Relaxed structures: WMo2S5Te

One point defect at a time was put into WMo2S5Te: S vacancy (site 1 of 5); W-on-Mo antisite (next to 3 S and 3 Te); W-on-Te antisite. The perfect cell has 36 atoms. Its lattice was held, and the atoms relaxed.

A neutral S vacancy (site 1 of 5) in WMo2S5Te (P3m1), 36-atom cell, relaxed in r2SCAN+rVV10:
{"group": "P3m1", "cell": {"a": 6.457, "c": 19.066}, "sites": [["Mo", "1b", "1/3", "2/3", 0.316], ["Mo", "1c", "2/3", "1/3", 0.6754], ["Mo", "3d", 0.1666, 0.3333, 0.6754], ["Mo", "3d", 0.3267, 0.1633, 0.3173], ["S", "1b", "1/3", "2/3", 0.5948], ["S", "1b", "1/3", "2/3", 0.7561], ["S", "1c", "2/3", "1/3", 0.0804], ["S", "1c", "2/3", "1/3", 0.9186], ["S", "3d", 0.1664, 0.3328, 0.0804], ["S", "3d", 0.1668, 0.3336, 0.9185], ["S", "3d", 0.3333, 0.1666, 0.7561], ["S", "3d", 0.3334, 0.1667, 0.5947], ["S", "3d", 0.5001, 0.0002, 0.2387], ["Te", "1a", 0, 0, 0.4193], ["Te", "3d", 0.5016, 0.0032, 0.4177], ["W", "1a", 0, 0, 0.9992], ["W", "3d", 0.0001, 0.5, 0.9995]]}

A neutral S vacancy (site 1 of 5) in WMo2S5Te (P3m1), 36-atom cell, relaxed in rVV10:
{"group": "P3m1", "cell": {"a": 6.555, "c": 18.969}, "sites": [["Mo", "1b", "1/3", "2/3", 0.3152], ["Mo", "1c", "2/3", "1/3", 0.6759], ["Mo", "3d", 0.1666, 0.3333, 0.6758], ["Mo", "3d", 0.3265, 0.1633, 0.3166], ["S", "1b", "1/3", "2/3", 0.5939], ["S", "1b", "1/3", "2/3", 0.758], ["S", "1c", "2/3", "1/3", 0.0815], ["S", "1c", "2/3", "1/3", 0.9169], ["S", "3d", 0.1664, 0.3328, 0.0816], ["S", "3d", 0.1668, 0.3335, 0.9168], ["S", "3d", 0.3333, 0.1666, 0.758], ["S", "3d", 0.3334, 0.1667, 0.5939], ["S", "3d", 0.5001, 0.0003, 0.2368], ["Te", "1a", 0, 0, 0.4209], ["Te", "3d", 0.5013, 0.0027, 0.4192], ["W", "1a", 0, 0, 0.999], ["W", "3d", 0.0001, 0.5, 0.9992]]}

A neutral W-on-Mo antisite (next to 3 S and 3 Te) in WMo2S5Te (P3m1), 36-atom cell, relaxed in r2SCAN+rVV10:
{"group": "P3m1", "cell": {"a": 6.457, "c": 19.066}, "sites": [["Mo", "1c", "2/3", "1/3", 0.6753], ["Mo", "3d", 0.1667, 0.3333, 0.6753], ["Mo", "3d", 0.3321, 0.166, 0.3186], ["S", "1a", 0, 0, 0.2392], ["S", "1b", "1/3", "2/3", 0.5947], ["S", "1b", "1/3", "2/3", 0.7561], ["S", "1c", "2/3", "1/3", 0.0789], ["S", "1c", "2/3", "1/3", 0.9171], ["S", "3d", 0.0002, 0.5001, 0.2392], ["S", "3d", 0.1667, 0.3333, 0.9171], ["S", "3d", 0.1667, 0.3333, 0.0789], ["S", "3d", 0.3333, 0.1667, 0.7561], ["S", "3d", 0.3334, 0.1667, 0.5947], ["Te", "1a", 0, 0, 0.4208], ["Te", "3d", 0.5002, 0.0005, 0.4203], ["W", "1a", 0, 0, 0.998], ["W", "1b", "1/3", "2/3", 0.3176], ["W", "3d", 0, 0.5, 0.9979]]}

A neutral W-on-Mo antisite (next to 3 S and 3 Te) in WMo2S5Te (P3m1), 36-atom cell, relaxed in rVV10:
{"group": "P3m1", "cell": {"a": 6.555, "c": 18.969}, "sites": [["Mo", "1b", "1/3", "2/3", 0.6757], ["Mo", "3d", 0.3333, 0.1667, 0.6757], ["Mo", "3d", 0.5007, 0.0013, 0.3181], ["S", "1a", 0, 0, 0.5937], ["S", "1a", 0, 0, 0.7578], ["S", "1b", "1/3", "2/3", 0.0802], ["S", "1b", "1/3", "2/3", 0.9155], ["S", "1c", "2/3", "1/3", 0.2374], ["S", "3d", 0.0001, 0.5, 0.5937], ["S", "3d", 0.1666, 0.3332, 0.2373], ["S", "3d", 0.3333, 0.1667, 0.0803], ["S", "3d", 0.3334, 0.1667, 0.9155], ["S", "3d", 0.5, 0, 0.7578], ["Te", "1c", "2/3", "1/3", 0.4225], ["Te", "3d", 0.1669, 0.3338, 0.422], ["W", "1a", 0, 0, 0.3169], ["W", "1c", "2/3", "1/3", 0.9978], ["W", "3d", 0.1667, 0.3333, 0.9978]]}

A neutral W-on-Te antisite in WMo2S5Te (P3m1), 36-atom cell, spin-polarized, relaxed in r2SCAN+rVV10:
{"group": "P3m1", "cell": {"a": 6.457, "c": 19.066}, "sites": [["Mo", "1b", "1/3", "2/3", 0.3213], ["Mo", "1c", "2/3", "1/3", 0.672], ["Mo", "3d", 0.1667, 0.3334, 0.6735], ["Mo", "3d", 0.3255, 0.1627, 0.3199], ["S", "1a", 0, 0, 0.238], ["S", "1b", "1/3", "2/3", 0.5933], ["S", "1b", "1/3", "2/3", 0.7543], ["S", "1c", "2/3", "1/3", 0.0789], ["S", "1c", "2/3", "1/3", 0.9169], ["S", "3d", 0.0038, 0.5019, 0.2418], ["S", "3d", 0.1666, 0.3332, 0.9169], ["S", "3d", 0.1667, 0.3334, 0.0788], ["S", "3d", 0.3287, 0.1643, 0.5923], ["S", "3d", 0.3352, 0.1676, 0.7536], ["Te", "3d", 0.0017, 0.5008, 0.426], ["W", "1a", 0, 0, 0.418], ["W", "1a", 0, 0, 0.9978], ["W", "3d", 0.5, 0, 0.9978]]}

A neutral W-on-Te antisite in WMo2S5Te (P3m1), 36-atom cell, spin-polarized, relaxed in rVV10:
{"group": "P3m1", "cell": {"a": 6.555, "c": 18.969}, "sites": [["Mo", "1b", "1/3", "2/3", 0.3197], ["Mo", "1c", "2/3", "1/3", 0.6734], ["Mo", "3d", 0.1666, 0.3332, 0.675], ["Mo", "3d", 0.321, 0.1605, 0.3183], ["S", "1a", 0, 0, 0.2339], ["S", "1b", "1/3", "2/3", 0.5935], ["S", "1b", "1/3", "2/3", 0.7571], ["S", "1c", "2/3", "1/3", 0.0801], ["S", "1c", "2/3", "1/3", 0.9153], ["S", "3d", 0.0035, 0.5017, 0.2394], ["S", "3d", 0.1666, 0.3332, 0.9153], ["S", "3d", 0.1668, 0.3336, 0.08], ["S", "3d", 0.3281, 0.1641, 0.5923], ["S", "3d", 0.3352, 0.1676, 0.7564], ["Te", "3d", 0.0011, 0.5006, 0.4271], ["W", "1a", 0, 0, 0.4175], ["W", "1a", 0, 0, 0.9976], ["W", "3d", 0.5, 0.0001, 0.9976]]}
